Relaxed structures: IrNiCuAl3

In IrNiCuAl3, a fraction x of the Al atoms was replaced by Ga. Every composition used one cell of 12 atoms with 6 of these sites, and the atoms and the lattice relaxed.

IrNiCuAl3 (P4mm), relaxed in r2SCAN (VASP):
{"group": "P4mm", "cell": {"a": 2.948, "c": 8.756}, "sites": [["Al", "1a", 0, 0, 0.0125], ["Al", "1a", 0, 0, 0.325], ["Al", "1a", 0, 0, 0.6634], ["Cu", "1b", 0.5, 0.5, 0.4936], ["Ir", "1b", 0.5, 0.5, 0.8358], ["Ni", "1b", 0.5, 0.5, 0.1697]]}

IrNiCuAl2Ga (I4mm), relaxed in PBEsol (VASP):
{"group": "I4mm", "cell": {"a": 4.188, "c": 17.459}, "sites": [["Al", "2a", 0, 0, 0.1624], ["Al", "2a", 0, 0, 0.5054], ["Al", "2a", 0, 0, 0.6626], ["Al", "2a", 0, 0, 0.8327], ["Cu", "4b", 0, 0.5, 0.2461], ["Ga", "2a", 0, 0, 0.0088], ["Ga", "2a", 0, 0, 0.3285], ["Ir", "4b", 0, 0.5, 0.4181], ["Ni", "4b", 0, 0.5, 0.0856]]}

IrNiCuAlGa2 (I4mm), relaxed in PBEsol (VASP):
{"group": "I4mm", "cell": {"a": 4.217, "c": 17.333}, "sites": [["Al", "2a", 0, 0, 0.1629], ["Al", "2a", 0, 0, 0.5055], ["Cu", "4b", 0, 0.5, 0.2455], ["Ga", "2a", 0, 0, 0.0088], ["Ga", "2a", 0, 0, 0.3289], ["Ga", "2a", 0, 0, 0.662], ["Ga", "2a", 0, 0, 0.8306], ["Ir", "4b", 0, 0.5, 0.4191], ["Ni", "4b", 0, 0.5, 0.0861]]}

Ir2Ni2Cu2AlGa5 (I4mm), relaxed in PBEsol (VASP):
{"group": "I4mm", "cell": {"a": 4.231, "c": 17.302}, "sites": [["Al", "2a", 0, 0, 0.6628], ["Cu", "4b", 0, 0.5, 0.2453], ["Ga", "2a", 0, 0, 0.0074], ["Ga", "2a", 0, 0, 0.1631], ["Ga", "2a", 0, 0, 0.3305], ["Ga", "2a", 0, 0, 0.508], ["Ga", "2a", 0, 0, 0.829], ["Ir", "4b", 0, 0.5, 0.4181], ["Ni", "4b", 0, 0.5, 0.0862]]}

IrNiCuGa3 (P4mm), relaxed in r2SCAN (VASP):
{"group": "P4mm", "cell": {"a": 3.004, "c": 8.657}, "sites": [["Cu", "1b", 0.5, 0.5, 0.491], ["Ga", "1a", 0, 0, 0.0157], ["Ga", "1a", 0, 0, 0.326], ["Ga", "1a", 0, 0, 0.6599], ["Ir", "1b", 0.5, 0.5, 0.8356], ["Ni", "1b", 0.5, 0.5, 0.1719]]}

IrNiCuGa3 (P4mm), relaxed in PBEsol (VASP):
{"group": "P4mm", "cell": {"a": 2.999, "c": 8.637}, "sites": [["Cu", "1a", 0, 0, 0.4913], ["Ga", "1b", 0.5, 0.5, 0.0153], ["Ga", "1b", 0.5, 0.5, 0.3262], ["Ga", "1b", 0.5, 0.5, 0.6598], ["Ir", "1a", 0, 0, 0.8358], ["Ni", "1a", 0, 0, 0.1716]]}
